Computed properties of BaCu2P4 (I4/mmm)

This crystal was built from BaNi2P4 (I4/mmm) by replacing Ni by Cu.

Structure relaxed by r2SCAN in our DFT code. Relaxed separately: PBEsol (our DFT code) and the machine-learned potential MACE-MPA-0.

Computing times, on virtual CPUs of a shared AMD EPYC server
Method | k-points | One run
r2SCAN (our DFT code) | 8×8×8 | 47 s on 1 CPU
PBEsol (our DFT code) | 8×8×8 | 32 s on 1 CPU
LAK (VASP) | 8×8×8 | not given
HSE06 (our DFT code) | 7×7×7 | 42 s on 6 CPUs
MACE-MPA-0 | n/a | under 1 s on 1 CPU
One run is the wall time to compute the 7-atom cell from scratch, at fixed geometry with those k-points, plus any analysis of its bands, orbitals and charges, which differs between methods.

The formation energy's elemental references include orthorhombic P. The resistivity is only the part that phonons cause in a perfect, ordered crystal, by the Boltzmann equation with harmonic phonons and no thermal expansion. In tests, half of 74 compounds measured 1.1 to 2 times r2SCAN's value, or 1.2 to 2.1 times PBEsol's, in part from their defects. A quarter measured more, carbides often several times as much, and a few about a third less than was computed. The mean over directions is the inverse of the mean conductivity, and is near a polycrystal's value.

The crystal is tetragonal (I4/mmm). Its primitive cell in POSCAR format:
BaCu2P4
1.0
-3.3098 3.3098 3.0283
3.3098 -3.3098 3.0283
3.3098 3.3098 -3.0283
P Cu Ba
4 2 1
Direct
0.5 0.2609 0.7609
0.5 0.7391 0.2391
0.2609 0.5 0.7609
0.7391 0.5 0.2391
0.75 0.25 0.5
0.25 0.75 0.5
0 0 0

Property | Method and value
Formation energy (eV/atom) | r2SCAN gives −0.537, PBEsol gives −0.495, MACE-MPA-0 gives −0.455
Volume per atom (Å³) | r2SCAN gives 18.96, PBEsol gives 18.47, MACE-MPA-0 gives 20.02
Resistivity from phonons at 300 K (mean over directions), in μΩ cm | r2SCAN gives 78.3, PBEsol gives 68.6
Bulk modulus (GPa) | PBEsol gives 89, MACE-MPA-0 gives 63

It has no band gap in r2SCAN. It has none in HSE06 either.

At 0 K, r2SCAN finds no imaginary vibration in a supercell of 56 atoms, though MACE-MPA-0 finds a vibration that is very soft or unstable.